Ba2AgCuAs2 (P-6m2)

This crystal was built from Sr2AgCuAs2 (P-6m2) by replacing Sr by Ba.

Our DFT code relaxed the cell in r2SCAN, with our DFT code's soft PAW datasets, plane waves to 500 eV, Gaussian smearing of 0.1 eV. A copy was also relaxed with the hybrid HSE06 (our DFT code), PBEsol (our DFT code) and the machine-learned potential SevenNet-0.

Computing times, on virtual CPUs of a shared AMD EPYC server
Method | k-points | One run
r2SCAN (our DFT code) | 10×10×5 | 82 s on 1 CPU
PBEsol (our DFT code) | 10×10×5 | 56 s on 1 CPU
MS1 (VASP) | 10×10×5 | not given
r2SCAN+SOC (our DFT code) | 10×10×5 | 2.3 min on 2 CPUs
rSCAN (GPAW) | 10×10×5 | not given
HSE06 (our DFT code) | 10×10×5 | 50 s on 12 CPUs
SevenNet-0 | n/a | under 1 s on 1 CPU
One run is the wall time to compute the 6-atom cell from scratch, at fixed geometry with those k-points, plus any analysis of its bands, orbitals and charges, which differs between methods.

The density of states is a broadened average over interpolated bands, and can be 20% or more from the value at the Fermi level itself.

The crystal is hexagonal (P-6m2). Its primitive cell in extended XYZ format, in Å:
6
Lattice="4.501 0 0 -2.2505 3.898 0 0 0 9.1036" pbc="T T T"
Cu 0 2.599 0
As 0 2.599 4.552
As 2.25 1.299 0
Ba 0 0 2.253
Ba 0 0 6.851
Ag 2.25 1.299 4.552

At 0 K, r2SCAN finds no imaginary vibration at the zone centre.

Property | r2SCAN | HSE06 | PBEsol | SevenNet-0
Band gap (eV) | 0.17 | 0.59 | 0.00 | n/a
Formation energy (eV/atom) | −0.909 | −0.907 | −0.770 | −0.795
Volume per atom (Å³) | 26.62 | 26.76 | 25.55 | 27.32
Bulk modulus (GPa) | n/a | n/a | 56 | 43
Density of states at E_F (states/eV per atom) | n/a | n/a | 0.08 | n/a
Shear modulus (GPa) | n/a | n/a | 33 | 18
Debye temperature from elasticity (K) | n/a | n/a | 254 | 190
Highest phonon at Γ (cm⁻¹) | 184 | 182 | 194 | 157